NiAuAg6In4 (Cm)

NiAuAg6In4 was built from NiAg3In2 (Pm; itself made from Ag by substitution) by replacing 50% of the Ni by Au in an ordered pattern.

We optimised the atoms and lattice with plane-wave r2SCAN in VASP, keeping the symmetry. For comparison we relaxed it with PBEsol (VASP) and the machine-learned potential PET-OMat-S.

Computing times, on virtual CPUs of a shared Intel Xeon server
Method | k-points | One run
r2SCAN (VASP) | 7×5×5 | 3.2 min on 12 CPUs
PBEsol (VASP) | 7×5×5 | 4.7 min on 2 CPUs
revTPSS (VASP) | 7×5×5 | 6.9 min on 6 CPUs
PET-OMat-S | n/a | under 1 s on 1 CPU
One run is the wall time to compute the 12-atom cell from scratch, at fixed geometry with those k-points, plus any analysis of its bands, orbitals and charges, which differs between methods.

The properties listed below are for a state with no moment on Ni. The density of states is a broadened average over interpolated bands, and can be 20% or more from the value at the Fermi level itself.

The crystal is monoclinic (Cm). Its primitive cell in POSCAR format:
NiAuAg6In4
1.0
2.5377 0 4.4506
-5.0903 4.8286 0.0086
-5.0903 -4.8286 0.0086
Au Ni Ag In
1 1 6 4
Direct
0.9946 0.0761 0.5761
0.967 0.5783 0.0783
0.0126 0.1835 0.1676
0.0126 0.6676 0.6835
0.6666 0.2541 0.7541
0.6369 0.7426 0.2426
0.3496 0.0021 0.0013
0.3496 0.5013 0.5021
0.7023 0.8395 0.8487
0.7023 0.3487 0.3395
0.32 0.4149 0.9149
0.2858 0.8913 0.3913

Method | Formation energy (eV/atom) | Volume per atom (Å³) | Bulk modulus (GPa) | Density of states within 0.4 eV of E_F (states/eV per atom)
r2SCAN | −0.035 | 18.25 | n/a | 0.34
PBEsol | −0.052 | 17.67 | n/a | 0.35
PET-OMat-S | −0.035 | 18.77 | 78 | n/a

It has no band gap in r2SCAN.

At 0 K, PET-OMat-S finds no imaginary vibration in a supercell of 24 atoms.